Relaxed structures: WS2

One point defect at a time was put into strained WS2: S vacancy; O interstitial. The perfect cell has 24 atoms. Its lattice was held, and the atoms relaxed.

A neutral S vacancy in WS2 (P63/mmc), under +2% of biaxial strain in the (0001) plane, 24-atom cell, relaxed in PBE+D3(BJ) (VASP):
{"group": "P3m1", "cell": {"a": 6.433, "c": 12.056}, "sites": [["S", "1a", 0, 0, 0.8784], ["S", "1c", "2/3", "1/3", 0.1219], ["S", "1c", "2/3", "1/3", 0.3795], ["S", "3d", 0.0062, 0.5031, 0.8771], ["S", "3d", 0.1664, 0.3328, 0.3796], ["S", "3d", 0.1667, 0.3334, 0.1219], ["S", "3d", 0.5011, 0.0021, 0.6212], ["W", "1a", 0, 0, 0.2506], ["W", "1c", "2/3", "1/3", 0.7496], ["W", "3d", 0, 0.5, 0.2508], ["W", "3d", 0.1628, 0.3257, 0.7491]]}

A neutral O interstitial in WS2 (P63/mmc), under +2% of biaxial strain in the (0001) plane, 24-atom cell, relaxed in PBE+D3(BJ) (VASP):
{"group": "P3m1", "cell": {"a": 6.433, "c": 12.056}, "sites": [["O", "1b", "1/3", "2/3", 0.976], ["S", "1a", 0, 0, 0.1319], ["S", "1a", 0, 0, 0.3892], ["S", "1b", "1/3", "2/3", 0.6136], ["S", "1b", "1/3", "2/3", 0.854], ["S", "3d", 0.0008, 0.5004, 0.3894], ["S", "3d", 0.3292, 0.1646, 0.611], ["S", "3d", 0.3345, 0.1673, 0.8707], ["S", "3d", 0.5021, 0.0041, 0.1338], ["W", "1a", 0, 0, 0.7423], ["W", "1b", "1/3", "2/3", 0.2605], ["W", "3d", 0.3337, 0.1668, 0.2617], ["W", "3d", 0.5042, 0.0084, 0.7388]]}
